Relaxed structures: SnSi2Ge3

One point defect at a time was put into SnSi2Ge3: Ge vacancy (next to 1 Si and 3 Sn); Si-on-Ge antisite (next to 1 Si and 3 Sn); Sn vacancy. The perfect cell has 24 atoms. Its lattice was held, and the atoms relaxed.

A neutral Ge vacancy (next to 1 Si and 3 Sn) in SnSi2Ge3 (P3m1), 24-atom cell, relaxed in PBEsol (GPAW):
{"group": "P3m1", "cell": {"a": 8.11, "c": 9.969}, "sites": [["Ge", "1a", 0, 0, 0.7301], ["Ge", "1c", "2/3", "1/3", 0.4214], ["Ge", "3d", 0.0038, 0.5019, 0.7395], ["Ge", "3d", 0.1693, 0.3386, 0.4101], ["Ge", "3d", 0.3434, 0.1717, 0.0973], ["Si", "1b", "1/3", "2/3", 0.3187], ["Si", "1c", "2/3", "1/3", 0.6677], ["Si", "3d", 0.1686, 0.3371, 0.6561], ["Si", "3d", 0.3334, 0.1667, 0.3394], ["Sn", "1a", 0, 0, 0.0006], ["Sn", "3d", 0.0564, 0.5282, 0.0107]]}

A neutral Si-on-Ge antisite (next to 1 Si and 3 Sn) in SnSi2Ge3 (P3m1), 24-atom cell, relaxed in PBEsol (GPAW):
{"group": "P3m1", "cell": {"a": 8.11, "c": 9.969}, "sites": [["Ge", "1b", "1/3", "2/3", 0.4174], ["Ge", "1c", "2/3", "1/3", 0.7331], ["Ge", "3d", 0.0003, 0.5002, 0.101], ["Ge", "3d", 0.1664, 0.3327, 0.7348], ["Ge", "3d", 0.3327, 0.1663, 0.4158], ["Si", "1a", 0, 0, 0.1015], ["Si", "1a", 0, 0, 0.3373], ["Si", "1b", "1/3", "2/3", 0.6601], ["Si", "3d", 0.3328, 0.1664, 0.6582], ["Si", "3d", 0.5, 0, 0.341], ["Sn", "1c", "2/3", "1/3", 0.9983], ["Sn", "3d", 0.1648, 0.3296, 0]]}

A neutral Sn vacancy in SnSi2Ge3 (P3m1), 24-atom cell, relaxed in PBEsol (GPAW):
{"group": "P3m1", "cell": {"a": 8.11, "c": 9.969}, "sites": [["Ge", "1a", 0, 0, 0.7186], ["Ge", "1b", "1/3", "2/3", 0.1027], ["Ge", "1c", "2/3", "1/3", 0.4032], ["Ge", "3d", 0.1643, 0.3286, 0.4195], ["Ge", "3d", 0.2471, 0.1236, 0.0897], ["Ge", "3d", 0.5028, 0.0055, 0.7421], ["Si", "1b", "1/3", "2/3", 0.3451], ["Si", "1c", "2/3", "1/3", 0.6505], ["Si", "3d", 0.1692, 0.3384, 0.6656], ["Si", "3d", 0.3277, 0.1638, 0.3314], ["Sn", "3d", 0.5109, 0.0217, 0.0123]]}
